Relaxed structures: CsAcS2

One point defect at a time was put into CsAcS2: S vacancy (site 2 of 2); Ac-on-Cs antisite. The perfect cell has 28 atoms. Its lattice was held, and the atoms relaxed.

CsAcS2 (R3m), relaxed in r2SCAN:
{"group": "R3m", "cell": {"a": 4.455, "c": 24.682}, "sites": [["Ac", "3a", 0, 0, 0.8309], ["Cs", "3a", 0, 0, 0.9997], ["S", "3a", 0, 0, 0.2281], ["S", "3a", 0, 0, 0.4329]]}

CsAcS2 (R3m), relaxed in PBEsol:
{"group": "R3m", "cell": {"a": 4.401, "c": 24.204}, "sites": [["Ac", "3a", 0, 0, 0.1691], ["Cs", "3a", 0, 0, 0.0003], ["S", "3a", 0, 0, 0.5676], ["S", "3a", 0, 0, 0.7715]]}

CsAcS2 (R3m), relaxed in r2SCAN+rVV10:
{"group": "R3m", "cell": {"a": 4.427, "c": 24.489}, "sites": [["Ac", "3a", 0, 0, 0.1691], ["Cs", "3a", 0, 0, 0.0005], ["S", "3a", 0, 0, 0.5677], ["S", "3a", 0, 0, 0.7712]]}

A neutral S vacancy (site 2 of 2) in CsAcS2 (R3m), 28-atom cell, spin-polarized, relaxed in r2SCAN:
{"group": "R3", "cell": {"a": 11.786, "c": 24.682}, "sites": [["Ac", "3a", 0, 0, 0.8309], ["Ac", "9b", 0.0483, 0.81, 0.4974], ["Ac", "9b", 0.1439, 0.4299, 0.8305], ["Cs", "3a", 0, 0, 0.0001], ["Cs", "9b", 0.0463, 0.8086, 0.6662], ["Cs", "9b", 0.1394, 0.4249, 0.0006], ["S", "3a", 0, 0, 0.4328], ["S", "9b", 0.0476, 0.8078, 0.0993], ["S", "9b", 0.049, 0.8097, 0.8946], ["S", "9b", 0.1413, 0.429, 0.4331], ["S", "9b", 0.1423, 0.4269, 0.2278]]}

A neutral S vacancy (site 2 of 2) in CsAcS2 (R3m), 28-atom cell, spin-polarized, relaxed in PBEsol (doubtful):
{"group": "R3", "cell": {"a": 11.644, "c": 24.204}, "sites": [["Ac", "3a", 0, 0, 0.8315], ["Ac", "9b", 0.0458, 0.8087, 0.4976], ["Ac", "9b", 0.1375, 0.4217, 0.8288], ["Cs", "3a", 0, 0, 0.0005], ["Cs", "9b", 0.0468, 0.8085, 0.6665], ["Cs", "9b", 0.1398, 0.4242, 0.0013], ["S", "3a", 0, 0, 0.4316], ["S", "9b", 0.0472, 0.8109, 0.0995], ["S", "9b", 0.05, 0.8097, 0.8953], ["S", "9b", 0.1407, 0.4266, 0.2286], ["S", "9b", 0.1428, 0.4288, 0.4319]]}

A neutral S vacancy (site 2 of 2) in CsAcS2 (R3m), 28-atom cell, spin-polarized, relaxed in r2SCAN+rVV10:
{"group": "R3", "cell": {"a": 11.712, "c": 24.489}, "sites": [["Ac", "3a", 0, 0, 0.831], ["Ac", "9b", 0.0486, 0.8102, 0.4975], ["Ac", "9b", 0.1444, 0.4305, 0.8306], ["Cs", "3a", 0, 0, 0.9999], ["Cs", "9b", 0.0464, 0.809, 0.6661], ["Cs", "9b", 0.1396, 0.4252, 0.0003], ["S", "3a", 0, 0, 0.4322], ["S", "9b", 0.0477, 0.8075, 0.0987], ["S", "9b", 0.0491, 0.8096, 0.8954], ["S", "9b", 0.1408, 0.4291, 0.4326], ["S", "9b", 0.1424, 0.4268, 0.2285]]}

A neutral Ac-on-Cs antisite in CsAcS2 (R3m), 28-atom cell, spin-polarized, relaxed in r2SCAN:
{"group": "R3", "cell": {"a": 11.786, "c": 24.682}, "sites": [["Ac", "3a", 0, 0, 0.0082], ["Ac", "3a", 0, 0, 0.8319], ["Ac", "9b", 0.0466, 0.8072, 0.4969], ["Ac", "9b", 0.1427, 0.427, 0.8305], ["Cs", "9b", 0.049, 0.8146, 0.6664], ["Cs", "9b", 0.1404, 0.432, 0.9996], ["S", "3a", 0, 0, 0.2266], ["S", "3a", 0, 0, 0.434], ["S", "9b", 0.0452, 0.8227, 0.0928], ["S", "9b", 0.0458, 0.8167, 0.9011], ["S", "9b", 0.1429, 0.4303, 0.2256], ["S", "9b", 0.145, 0.4285, 0.4336]]}

A neutral Ac-on-Cs antisite in CsAcS2 (R3m), 28-atom cell, spin-polarized, relaxed in PBEsol:
{"group": "R3", "cell": {"a": 11.644, "c": 24.204}, "sites": [["Ac", "3a", 0, 0, 0.0084], ["Ac", "3a", 0, 0, 0.8324], ["Ac", "9b", 0.0456, 0.8059, 0.4968], ["Ac", "9b", 0.1433, 0.427, 0.8304], ["Cs", "9b", 0.0487, 0.8151, 0.6665], ["Cs", "9b", 0.1399, 0.4328, 0.9998], ["S", "3a", 0, 0, 0.2269], ["S", "3a", 0, 0, 0.4339], ["S", "9b", 0.0456, 0.8181, 0.9034], ["S", "9b", 0.0457, 0.8247, 0.0905], ["S", "9b", 0.1419, 0.4307, 0.2258], ["S", "9b", 0.1452, 0.4288, 0.4332]]}

A neutral Ac-on-Cs antisite in CsAcS2 (R3m), 28-atom cell, spin-polarized, relaxed in r2SCAN+rVV10:
{"group": "R3", "cell": {"a": 11.712, "c": 24.489}, "sites": [["Ac", "3a", 0, 0, 0.006], ["Ac", "3a", 0, 0, 0.8317], ["Ac", "9b", 0.0459, 0.8062, 0.497], ["Ac", "9b", 0.1429, 0.4269, 0.8304], ["Cs", "9b", 0.048, 0.8149, 0.6662], ["Cs", "9b", 0.1407, 0.4336, 0.9996], ["S", "3a", 0, 0, 0.2272], ["S", "3a", 0, 0, 0.4339], ["S", "9b", 0.0456, 0.8224, 0.0919], ["S", "9b", 0.0458, 0.8182, 0.9027], ["S", "9b", 0.1423, 0.4302, 0.2264], ["S", "9b", 0.1449, 0.4283, 0.433]]}
